Relaxed structures: SrCuO2

In SrCuO2, every Cu atom was replaced by Cr, Ni or Zn. Each began in the structure of SrCuO2, and the atoms and the lattice relaxed within its symmetry.

SrCuO2 (P4/mmm), relaxed in PBEsol (GPAW):
{"group": "P4/mmm", "cell": {"a": 3.904, "c": 3.423}, "sites": [["Cu", "1d", 0.5, 0.5, 0.5], ["O", "2e", 0, 0.5, 0.5], ["Sr", "1a", 0, 0, 0]]}

SrCuO2 (P4/mmm), relaxed in optB88-vdW (VASP):
{"group": "P4/mmm", "cell": {"a": 3.946, "c": 3.449}, "sites": [["Cu", "1d", 0.5, 0.5, 0.5], ["O", "2e", 0, 0.5, 0.5], ["Sr", "1a", 0, 0, 0]]}

SrCrO2 (P4/mmm), spin-polarized, not the ground state, relaxed in PBEsol (GPAW):
{"group": "P4/mmm", "cell": {"a": 3.874, "c": 3.535}, "sites": [["Cr", "1d", 0.5, 0.5, 0.5], ["O", "2e", 0, 0.5, 0.5], ["Sr", "1a", 0, 0, 0]]}

SrCrO2 (P4/mmm), spin-polarized, not the ground state, relaxed in optB88-vdW (VASP):
{"group": "P4/mmm", "cell": {"a": 3.937, "c": 3.524}, "sites": [["Cr", "1d", 0.5, 0.5, 0.5], ["O", "2e", 0, 0.5, 0.5], ["Sr", "1a", 0, 0, 0]]}

SrCrO2 (P4/mmm), spin-polarized, not the ground state, relaxed in r2SCAN (VASP) (doubtful):
{"group": "P4/mmm", "cell": {"a": 4.012, "c": 3.469}, "sites": [["Cr", "1d", 0.5, 0.5, 0.5], ["O", "2e", 0, 0.5, 0.5], ["Sr", "1a", 0, 0, 0]]}

SrNiO2 (P4/mmm), spin-polarized, relaxed in PBEsol (GPAW):
{"group": "P4/mmm", "cell": {"a": 3.798, "c": 3.489}, "sites": [["Ni", "1d", 0.5, 0.5, 0.5], ["O", "2e", 0, 0.5, 0.5], ["Sr", "1a", 0, 0, 0]]}

SrNiO2 (P4/mmm), spin-polarized, relaxed in optB88-vdW (VASP):
{"group": "P4/mmm", "cell": {"a": 3.849, "c": 3.507}, "sites": [["Ni", "1d", 0.5, 0.5, 0.5], ["O", "2e", 0, 0.5, 0.5], ["Sr", "1a", 0, 0, 0]]}

SrNiO2 (P4/mmm), spin-polarized, relaxed in r2SCAN (VASP):
{"group": "P4/mmm", "cell": {"a": 3.849, "c": 3.497}, "sites": [["Ni", "1d", 0.5, 0.5, 0.5], ["O", "2e", 0, 0.5, 0.5], ["Sr", "1a", 0, 0, 0]]}

SrZnO2 (P4/mmm), unstable to distortion according to a learned potential, relaxed in PBEsol (GPAW):
{"group": "P4/mmm", "cell": {"a": 4.02, "c": 3.372}, "sites": [["O", "2e", 0, 0.5, 0.5], ["Sr", "1a", 0, 0, 0], ["Zn", "1d", 0.5, 0.5, 0.5]]}

SrZnO2 (P4/mmm), unstable to distortion according to a learned potential, relaxed in optB88-vdW (VASP):
{"group": "P4/mmm", "cell": {"a": 4.069, "c": 3.395}, "sites": [["O", "2e", 0, 0.5, 0.5], ["Sr", "1a", 0, 0, 0], ["Zn", "1d", 0.5, 0.5, 0.5]]}

SrCrO2 (P4/mmm), held on the lattice of SrCuO2, spin-polarized, relaxed in PBEsol (GPAW):
{"group": "P4/mmm", "cell": {"a": 3.904, "c": 3.423}, "sites": [["Cr", "1d", 0.5, 0.5, 0.5], ["O", "2e", 0, 0.5, 0.5], ["Sr", "1a", 0, 0, 0]]}

SrCrO2 (P4/mmm), held on the lattice of SrCuO2, spin-polarized, relaxed in optB88-vdW (VASP):
{"group": "P4/mmm", "cell": {"a": 3.946, "c": 3.449}, "sites": [["Cr", "1d", 0.5, 0.5, 0.5], ["O", "2e", 0, 0.5, 0.5], ["Sr", "1a", 0, 0, 0]]}

SrCrO2 (P4/mmm), held on the lattice of SrCuO2, spin-polarized, relaxed in r2SCAN (VASP) (doubtful):
{"group": "P4/mmm", "cell": {"a": 3.916, "c": 3.453}, "sites": [["Cr", "1d", 0.5, 0.5, 0.5], ["O", "2e", 0, 0.5, 0.5], ["Sr", "1a", 0, 0, 0]]}
